Relaxed structures: Tl3AsO4

In Tl3AsO4, every Tl atom was replaced by Rb, In or Cs. Each began in the structure of Tl3AsO4, and the atoms and the lattice relaxed within its symmetry.

Tl3AsO4 (P63), relaxed in PBEsol:
{"group": "P6_3", "cell": {"a": 8.664, "c": 5.175}, "sites": [["As", "2b", "1/3", "2/3", 0.4898], ["O", "2b", "1/3", "2/3", 0.1557], ["O", "6c", 0.1228, 0.5178, 0.589], ["Tl", "6c", 0.0859, 0.36, 0.0118]]}

Tl3AsO4 (P63), relaxed in r2SCAN:
{"group": "P6_3", "cell": {"a": 8.738, "c": 5.206}, "sites": [["As", "2b", "1/3", "2/3", 0.4914], ["O", "2b", "1/3", "2/3", 0.1617], ["O", "6c", 0.1249, 0.5255, 0.5919], ["Tl", "6c", 0.0891, 0.3624, 0.0063]]}

Rb3AsO4 (P63), relaxed in r2SCAN:
{"group": "P6_3", "cell": {"a": 9.103, "c": 5.855}, "sites": [["As", "2b", "1/3", "2/3", 0.4803], ["O", "2b", "1/3", "2/3", 0.1906], ["O", "6c", 0.1699, 0.4764, 0.5687], ["Rb", "6c", 0.0635, 0.3896, 0.0236]]}

Rb3AsO4 (P63), relaxed in HSE06:
{"group": "P6_3", "cell": {"a": 9.137, "c": 5.956}, "sites": [["As", "2b", "1/3", "2/3", 0.4826], ["O", "2b", "1/3", "2/3", 0.1986], ["O", "6c", 0.173, 0.4769, 0.5703], ["Rb", "6c", 0.0654, 0.3945, 0.0186]]}

In3AsO4 (P63), relaxed in r2SCAN:
{"group": "P6_3", "cell": {"a": 8.572, "c": 4.978}, "sites": [["As", "2b", "1/3", "2/3", 0.4967], ["In", "6c", 0.0873, 0.3573, 0.9874], ["O", "2b", "1/3", "2/3", 0.1542], ["O", "6c", 0.1193, 0.5426, 0.6116]]}

In3AsO4 (P63), relaxed in HSE06:
{"group": "P6_3", "cell": {"a": 8.761, "c": 5.039}, "sites": [["As", "2b", "1/3", "2/3", 0.4981], ["In", "6c", 0.0865, 0.3641, 0.9843], ["O", "2b", "1/3", "2/3", 0.1617], ["O", "6c", 0.1243, 0.5471, 0.6117]]}

Cs3AsO4 (P63), relaxed in HSE06:
{"group": "P6_3", "cell": {"a": 9.509, "c": 6.175}, "sites": [["As", "2b", "1/3", "2/3", 0.4819], ["Cs", "6c", 0.067, 0.387, 0.0192], ["O", "2b", "1/3", "2/3", 0.2071], ["O", "6c", 0.175, 0.4874, 0.5671]]}

Cs3AsO4 (P63), held on the lattice of Tl3AsO4, relaxed in PBEsol:
{"group": "P6_3", "cell": {"a": 8.664, "c": 5.175}, "sites": [["As", "2b", "1/3", "2/3", 0.4705], ["Cs", "6c", 0.066, 0.3307, 0.0463], ["O", "2b", "1/3", "2/3", 0.1413], ["O", "6c", 0.144, 0.4795, 0.5657]]}

Cs3AsO4 (P63), held on the lattice of Tl3AsO4, relaxed in r2SCAN:
{"group": "P6_3", "cell": {"a": 8.738, "c": 5.206}, "sites": [["As", "2b", "1/3", "2/3", 0.4706], ["Cs", "6c", 0.0666, 0.3306, 0.0455], ["O", "2b", "1/3", "2/3", 0.1453], ["O", "6c", 0.1469, 0.4823, 0.5652]]}

Cs3AsO4 (P63), held on the lattice of Tl3AsO4, relaxed in HSE06:
{"group": "P6_3", "cell": {"a": 9.128, "c": 5.272}, "sites": [["As", "2b", "1/3", "2/3", 0.4696], ["Cs", "6c", 0.0599, 0.3469, 0.0457], ["O", "2b", "1/3", "2/3", 0.1495], ["O", "6c", 0.1596, 0.4865, 0.5639]]}
